Relaxed structures: GaSe

The crystal structure of GaSe was changed from P-6m2 to wurtzite, P63/mmc or NiAs type. The composition was held, and the atoms and the lattice relaxed within each structure's symmetry.

GaSe (P63/mmc), started as wurtzite, unstable to distortion according to a learned potential, relaxed in PBE+D3(BJ) (VASP):
{"group": "P6_3/mmc", "cell": {"a": 4.575, "c": 5.418}, "sites": [["Ga", "2d", "1/3", "2/3", 0.75], ["Se", "2c", "1/3", "2/3", 0.25]]}

GaSe (P63/mmc), started as NiAs type, relaxed in PBE+D3(BJ) (VASP):
{"group": "P6_3/mmc", "cell": {"a": 3.769, "c": 6.698}, "sites": [["Ga", "2a", 0, 0, 0], ["Se", "2c", "1/3", "2/3", 0.25]]}
